Relaxed structures: CuAlO2

In CuAlO2, one Al atom in 13 was replaced by Pd or W. All runs used one cell of 52 atoms, in which the atoms and the lattice relaxed.

Pd substituting for Al in CuAlO2 (R-3m), 1 in 13, spin-polarized, relaxed in r2SCAN:
{"group": "R-3", "cell": {"a": 10.347, "c": 16.961}, "sites": [["Al", "18f", 0.0219, 0.4328, 0.667], ["Al", "18f", 0.0504, 0.8714, 0.3339], ["Cu", "3b", 0, 0, 0.5], ["Cu", "18f", 0.026, 0.4369, 0.1664], ["Cu", "18f", 0.0528, 0.8671, 0.832], ["O", "6c", 0, 0, 0.3907], ["O", "18f", 0.0256, 0.438, 0.0567], ["O", "18f", 0.026, 0.4362, 0.2761], ["O", "18f", 0.0493, 0.8724, 0.7225], ["O", "18f", 0.0569, 0.859, 0.9402], ["Pd", "3a", 0, 0, 0]]}

Pd substituting for Al in CuAlO2 (R-3m), 1 in 13, spin-polarized, relaxed in PBEsol:
{"group": "R-3", "cell": {"a": 10.355, "c": 16.923}, "sites": [["Al", "18f", 0.0223, 0.4331, 0.667], ["Al", "18f", 0.0504, 0.8713, 0.3339], ["Cu", "3b", 0, 0, 0.5], ["Cu", "18f", 0.0259, 0.4368, 0.1665], ["Cu", "18f", 0.0527, 0.8676, 0.832], ["O", "6c", 0, 0, 0.391], ["O", "18f", 0.0255, 0.4378, 0.057], ["O", "18f", 0.0257, 0.4361, 0.2758], ["O", "18f", 0.0494, 0.8724, 0.7228], ["O", "18f", 0.0566, 0.8597, 0.94], ["Pd", "3a", 0, 0, 0]]}

Pd substituting for Al in CuAlO2 (R-3m), 1 in 13, spin-polarized, relaxed in r2SCAN+D3(BJ)-ATM:
{"group": "R-3", "cell": {"a": 10.314, "c": 16.938}, "sites": [["Al", "18f", 0.022, 0.4328, 0.667], ["Al", "18f", 0.0504, 0.8714, 0.3339], ["Cu", "3b", 0, 0, 0.5], ["Cu", "18f", 0.026, 0.4369, 0.1664], ["Cu", "18f", 0.0527, 0.8673, 0.832], ["O", "6c", 0, 0, 0.3908], ["O", "18f", 0.0256, 0.438, 0.0568], ["O", "18f", 0.0259, 0.4362, 0.276], ["O", "18f", 0.0493, 0.8724, 0.7225], ["O", "18f", 0.0569, 0.859, 0.9401], ["Pd", "3a", 0, 0, 0]]}

W substituting for Al in CuAlO2 (R-3m), 1 in 13, spin-polarized, relaxed in r2SCAN:
{"group": "R-3", "cell": {"a": 10.379, "c": 16.944}, "sites": [["Al", "18f", 0.0194, 0.4307, 0.6668], ["Al", "18f", 0.0502, 0.8715, 0.3338], ["Cu", "3b", 0, 0, 0.5], ["Cu", "18f", 0.0266, 0.4372, 0.1664], ["Cu", "18f", 0.052, 0.8684, 0.8327], ["O", "6c", 0, 0, 0.3905], ["O", "18f", 0.0258, 0.4384, 0.0565], ["O", "18f", 0.0269, 0.4367, 0.276], ["O", "18f", 0.0489, 0.8726, 0.7228], ["O", "18f", 0.057, 0.8585, 0.9421], ["W", "3a", 0, 0, 0]]}

W substituting for Al in CuAlO2 (R-3m), 1 in 13, spin-polarized, relaxed in PBEsol:
{"group": "R-3", "cell": {"a": 10.385, "c": 16.905}, "sites": [["Al", "18f", 0.0196, 0.5886, 0.1667], ["Al", "18f", 0.0502, 0.1788, 0.8338], ["Cu", "3a", 0, 0, 0], ["Cu", "18f", 0.0263, 0.5894, 0.6664], ["Cu", "18f", 0.052, 0.1831, 0.3329], ["O", "6c", 0, 0, 0.1092], ["O", "18f", 0.0257, 0.5874, 0.5568], ["O", "18f", 0.0265, 0.5899, 0.7758], ["O", "18f", 0.0491, 0.1764, 0.2232], ["O", "18f", 0.0566, 0.1972, 0.442], ["W", "3b", 0, 0, 0.5]]}

W substituting for Al in CuAlO2 (R-3m), 1 in 13, spin-polarized, relaxed in r2SCAN+D3(BJ)-ATM:
{"group": "R-3", "cell": {"a": 10.347, "c": 16.921}, "sites": [["Al", "18f", 0.0194, 0.4307, 0.6668], ["Al", "18f", 0.0502, 0.8714, 0.3338], ["Cu", "3b", 0, 0, 0.5], ["Cu", "18f", 0.0265, 0.4372, 0.1664], ["Cu", "18f", 0.0519, 0.8685, 0.8327], ["O", "6c", 0, 0, 0.3906], ["O", "18f", 0.0258, 0.4385, 0.0566], ["O", "18f", 0.0268, 0.4367, 0.2759], ["O", "18f", 0.0489, 0.8726, 0.7229], ["O", "18f", 0.0571, 0.8584, 0.9419], ["W", "3a", 0, 0, 0]]}

W substituting for Al in CuAlO2 (R-3m), 1 in 13, spin-polarized, relaxed in HSE06:
{"group": "R-3", "cell": {"a": 10.415, "c": 16.93}, "sites": [["Al", "18f", 0.0193, 0.5886, 0.1667], ["Al", "18f", 0.0502, 0.1787, 0.8339], ["Cu", "3a", 0, 0, 0], ["Cu", "18f", 0.0266, 0.5894, 0.6663], ["Cu", "18f", 0.0518, 0.183, 0.3327], ["O", "6c", 0, 0, 0.1096], ["O", "18f", 0.0258, 0.5874, 0.5564], ["O", "18f", 0.0271, 0.5903, 0.776], ["O", "18f", 0.0489, 0.1763, 0.2227], ["O", "18f", 0.057, 0.1983, 0.4423], ["W", "3b", 0, 0, 0.5]]}
